Mn4Co8Sn3Pb (Pm-3m)

This crystal was modelled from MnCo2Sn (Fm-3m) by replacing 25% of the Sn by Pb in an ordered pattern.

PBEsol: plane-wave DFT (VASP), gave the structure
r2SCAN+rVV10: meta-GGA DFT (VASP), relaxed for itself

Computing times, on virtual CPUs of a shared Intel Xeon server
Method | k-points | One run
PBEsol (VASP) | 5×5×5 | not given
r2SCAN+rVV10 (VASP) | 5×5×5 | not given
PBEsol+DMFT (w2dynamics) | 6×6×6 | 16 min on 8 CPUs
One run is the wall time to compute the 16-atom cell from scratch, at fixed geometry with those k-points, plus any analysis of its bands, orbitals and charges, which differs between methods. DMFT's k-points and times are for primitive cells, which can have fewer atoms, and one run covers its bands and all the iterations of its loop.

The formation energy's elemental references include antiferromagnetic fcc Mn. The orbital moments come from the runs for the magnetic anisotropy, which add spin-orbit coupling to each method's collinear density on a finer k-mesh than the one listed (in the first method, 8×8×8), with the spins along a cube axis. The element is Mn. Such a moment is a mean over its atoms, is positive along an atom's spin, and counts only what lies near the atom, in a way that differs between programs. In tests, PBEsol's were about right for Ni, but 25 to 40% below the measured ones for Fe and Co. The density of states is a broadened average over interpolated bands, and can be 20% or more from the value at the Fermi level itself. The spins were started parallel, and another order may lie lower.

Property | PBEsol | r2SCAN+rVV10
Formation energy (eV/atom) | −0.033 | −0.114
Spin moment per atom (μB) | 1.26 | 1.31
Volume per atom (Å³) | 13.01 | 13.24
Orbital moment of the most magnetic element (μB) | 0.020 | n/a
Density of states within 0.4 eV of E_F (states/eV per atom) | 0.46 | 0.57

It has no band gap in PBEsol, and the states at the Fermi level are mainly Co d and Mn d. Dynamical mean-field theory (PBEsol+DMFT in w2dynamics; U = 7.3 eV and J = 0.88 eV on Co d; U = 6 eV and J = 0.76 eV on Mn d) describes the paramagnet at 600 K. Such results depend on U and J. The paramagnet is a bad metal, in which d electrons of Mn scatter too strongly to form quasiparticles, so it has no mass enhancement. It has unscreened d moments of up to 3.5 μB.

data_Mn4Co8Sn3Pb
_symmetry_space_group_name_H-M 'Pm-3m'
_symmetry_Int_Tables_number 221
_cell_length_a 5.927
_cell_length_b 5.927
_cell_length_c 5.927
_cell_angle_alpha 90
_cell_angle_beta 90
_cell_angle_gamma 90
loop_
_atom_site_label
_atom_site_fract_x
_atom_site_fract_y
_atom_site_fract_z
Mn1 0 0 0
Mn2 0 0.5 0.5
Co1 0.2467 0.2467 0.2467
Pb1 0.5 0.5 0.5
Sn1 0 0 0.5